Relaxed structures: Zn2V2O7

In Zn2V2O7, every V atom was replaced by Sb or Bi. Each began in the structure of Zn2V2O7, and the atoms and the lattice relaxed within its symmetry.

Zn2V2O7 (C2/m), unstable to distortion according to a learned potential, relaxed in r2SCAN (VASP):
{"group": "C2/m", "cell": {"a": 6.506, "b": 8.492, "c": 4.986, "beta": 104.57}, "sites": [["O", "2c", 0, 0, 0.5], ["O", "4i", 0.0761, 0.5, 0.277], ["O", "8j", 0.2237, 0.1674, 0.2085], ["V", "4i", 0.2388, 0, 0.3991], ["Zn", "4g", 0, 0.3142, 0]]}

Zn2Bi2O7 (C2/m), unstable to distortion according to a learned potential, relaxed in PBEsol (VASP):
{"group": "C2/m", "cell": {"a": 7.023, "b": 8.7, "c": 5.379, "beta": 103.47}, "sites": [["Bi", "4i", 0.2452, 0.5, 0.6081], ["O", "2c", 0, 0, 0.5], ["O", "4i", 0.0437, 0.5, 0.2534], ["O", "8j", 0.2322, 0.2013, 0.2037], ["Zn", "4g", 0, 0.3057, 0]]}

Zn2Bi2O7 (C2/m), held on the lattice of Zn2V2O7, relaxed in r2SCAN (VASP):
{"group": "C2/m", "cell": {"a": 6.507, "b": 8.492, "c": 4.986, "beta": 104.59}, "sites": [["Bi", "4i", 0.2448, 0.5, 0.6326], ["O", "2c", 0, 0, 0.5], ["O", "4i", 0.0567, 0.5, 0.2461], ["O", "8j", 0.2443, 0.2829, 0.7646], ["Zn", "4g", 0, 0.3009, 0]]}

Zn2Bi2O7 (C2/m), held on the lattice of Zn2V2O7, relaxed in PBEsol (VASP):
{"group": "C2/m", "cell": {"a": 6.425, "b": 8.508, "c": 4.988, "beta": 104.03}, "sites": [["Bi", "4i", 0.2428, 0.5, 0.6365], ["O", "2c", 0, 0, 0.5], ["O", "4i", 0.0618, 0.5, 0.2437], ["O", "8j", 0.2403, 0.2809, 0.7625], ["Zn", "4g", 0, 0.2985, 0]]}
